Relaxed structures: Si3C2Ge

In Si3C2Ge, every Si atom was replaced by Sn or Pb. Each began in the structure of Si3C2Ge, and the atoms and the lattice relaxed within its symmetry.

Si3C2Ge (P3m1), unstable to distortion according to a learned potential, relaxed in PBEsol (GPAW):
{"group": "P3m1", "cell": {"a": 3.073, "c": 19.047}, "sites": [["C", "1a", 0, 0, 0.8918], ["C", "1b", "1/3", "2/3", 0.0249], ["C", "1b", "1/3", "2/3", 0.7592], ["C", "1c", "2/3", "1/3", 0.1569], ["Ge", "1a", 0, 0, 0.3586], ["Ge", "1c", "2/3", "1/3", 0.5981], ["Si", "1a", 0, 0, 0.4981], ["Si", "1a", 0, 0, 0.9917], ["Si", "1b", "1/3", "2/3", 0.1245], ["Si", "1b", "1/3", "2/3", 0.8591], ["Si", "1c", "2/3", "1/3", 0.2568], ["Si", "1c", "2/3", "1/3", 0.7266]]}

Sn3C2Ge (P3m1), unstable to distortion according to a learned potential, relaxed in PBEsol (GPAW):
{"group": "P3m1", "cell": {"a": 3.534, "c": 21.472}, "sites": [["C", "1a", 0, 0, 0.8912], ["C", "1b", "1/3", "2/3", 0.027], ["C", "1b", "1/3", "2/3", 0.7557], ["C", "1c", "2/3", "1/3", 0.1624], ["Ge", "1a", 0, 0, 0.3519], ["Ge", "1c", "2/3", "1/3", 0.5948], ["Sn", "1a", 0, 0, 0.5013], ["Sn", "1a", 0, 0, 0.9925], ["Sn", "1b", "1/3", "2/3", 0.1282], ["Sn", "1b", "1/3", "2/3", 0.8568], ["Sn", "1c", "2/3", "1/3", 0.2642], ["Sn", "1c", "2/3", "1/3", 0.7202]]}

Pb3C2Ge (P3m1), unstable to distortion according to a learned potential, relaxed in PBEsol (GPAW):
{"group": "P3m1", "cell": {"a": 3.689, "c": 22.281}, "sites": [["C", "1a", 0, 0, 0.8909], ["C", "1b", "1/3", "2/3", 0.0283], ["C", "1b", "1/3", "2/3", 0.7543], ["C", "1c", "2/3", "1/3", 0.1657], ["Ge", "1a", 0, 0, 0.3523], ["Ge", "1c", "2/3", "1/3", 0.592], ["Pb", "1a", 0, 0, 0.4982], ["Pb", "1a", 0, 0, 0.9931], ["Pb", "1b", "1/3", "2/3", 0.1302], ["Pb", "1b", "1/3", "2/3", 0.8559], ["Pb", "1c", "2/3", "1/3", 0.2677], ["Pb", "1c", "2/3", "1/3", 0.7176]]}
